Crystal record: BSc2N3 (P3m1)

This crystal was derived from GaAl2N3 (P3m1; itself made from AlN by substitution) by replacing Ga by B, then replacing Al by Sc.

Method
We optimised the atoms and lattice with plane-wave PBEsol in VASP, keeping the symmetry. We then ran SCAN (VASP) on the result. For comparison we relaxed it with the machine-learned potential MACE-MPA-0.

Computing times, on virtual CPUs of a shared server
Method | k-points | One run
PBEsol (VASP) | 10×10×4 | 97 s on 1 CPU
SCAN (VASP) | 10×10×4 | 6.3 min on 1 CPU
MACE-MPA-0 | n/a | under 1 s on 1 CPU
One run is the wall time to compute the 6-atom cell from scratch, at fixed geometry with those k-points, plus any analysis of its bands, orbitals and charges, which differs between methods.

A machine-learned potential finds that this structure, once disturbed, distorts and gains at least 543 meV per atom. In PBEsol, the conduction edge lies off the points of symmetry and was only roughly located, which at times puts the electron mass 10% or more off.

Structure
The crystal is trigonal (P3m1). Its primitive cell in POSCAR format:
BSc2N3
1.0
3.178 0 0
-1.589 2.7522 0
0 0 7.8953
N Sc B
3 2 1
Direct
0.6667 0.3333 0.8728
0.3333 0.6667 0.6169
0 0 0.2427
0 0 0.9807
0.3333 0.6667 0.3523
0.6667 0.3333 0.6848

Sc has 4 N at 2.02 to 2.09 Å; B has 4 N at 1.48 to 1.91 Å.

Properties
Property | Method and value
Band gap (eV) | PBEsol gives 2.04, SCAN gives 2.46
Formation energy (eV/atom) | PBEsol gives −1.010, MACE-MPA-0 gives −0.955
Volume per atom (Å³) | PBEsol gives 11.51, MACE-MPA-0 gives 11.72
Harmonic-mean electron mass (m_e) | PBEsol gives 1.138
Harmonic-mean hole mass (m_e) | PBEsol gives 2.25

In PBEsol the gap is indirect; the valence edge is mainly N p; the conduction edge is mainly Sc d. Local-orbital LDA in the program CP2K disagrees on the formation energy, giving −1.280 eV/atom.

Stability
At 0 K, MACE-MPA-0 finds it unstable, with imaginary vibration at the zone centre (down to 276i cm⁻¹).